Relaxed structures: Y

Films of Y with (11-20) faces were cut to different thicknesses. Each has the bulk's composition, and bare surfaces. The in-plane lattice was held at the bulk's, and all atoms relaxed.

The (11-20) surface of Y (P63/mmc), 5.4 Å film, relaxed in PBEsol (VASP):
6
Lattice="5.5923 0 0 0 6.2235 0 0 0 16.598" pbc="T T F"
Y 4.194 1.2 6.589
Y 1.398 5.023 6.589
Y 1.398 1.952 8.299
Y 4.194 4.272 8.299
Y 4.194 1.2 10.009
Y 1.398 5.023 10.009

The (11-20) surface of Y (P63/mmc), 7.2 Å film, relaxed in PBEsol (VASP):
8
Lattice="5.5923 0 0 0 6.2235 0 0 0 18.397" pbc="T T F"
Y 4.194 1.194 6.562
Y 1.398 5.029 6.562
Y 1.398 2.002 8.383
Y 4.194 4.221 8.383
Y 4.194 1.11 10.014
Y 1.398 5.114 10.014
Y 1.398 1.917 11.835
Y 4.194 4.306 11.835

The (11-20) surface of Y (P63/mmc), 9.0 Å film, relaxed in PBEsol (VASP):
10
Lattice="5.5923 0 0 0 6.2235 0 0 0 20.1959" pbc="T T F"
Y 4.194 1.143 6.604
Y 1.398 5.081 6.604
Y 1.398 2.024 8.345
Y 4.194 4.199 8.345
Y 4.194 1.073 10.098
Y 1.398 5.151 10.098
Y 1.398 2.024 11.851
Y 4.194 4.199 11.851
Y 4.194 1.143 13.592
Y 1.398 5.081 13.592

The (11-20) surface of Y (P63/mmc), 10.8 Å film, relaxed in PBEsol (VASP):
12
Lattice="5.5923 0 0 0 6.2235 0 0 0 21.9949" pbc="T T F"
Y 4.194 1.167 6.584
Y 1.398 5.057 6.584
Y 1.398 2.025 8.358
Y 4.194 4.198 8.358
Y 4.194 1.059 10.066
Y 1.398 5.164 10.066
Y 1.398 2.052 11.929
Y 4.194 4.171 11.929
Y 4.194 1.086 13.637
Y 1.398 5.137 13.637
Y 1.398 1.945 15.411
Y 4.194 4.279 15.411
